Relaxed structures: MnB2

In MnB2, every Mn atom was replaced by Fe, Mo or W. Each began in the structure of MnB2, and the atoms and the lattice relaxed within its symmetry.

MoB2 (P6/mmm), held on the lattice of MnB2, relaxed in PBEsol (VASP):
{"group": "P6/mmm", "cell": {"a": 2.987, "c": 2.881}, "sites": [["B", "2d", "1/3", "2/3", 0.5], ["Mo", "1a", 0, 0, 0]]}
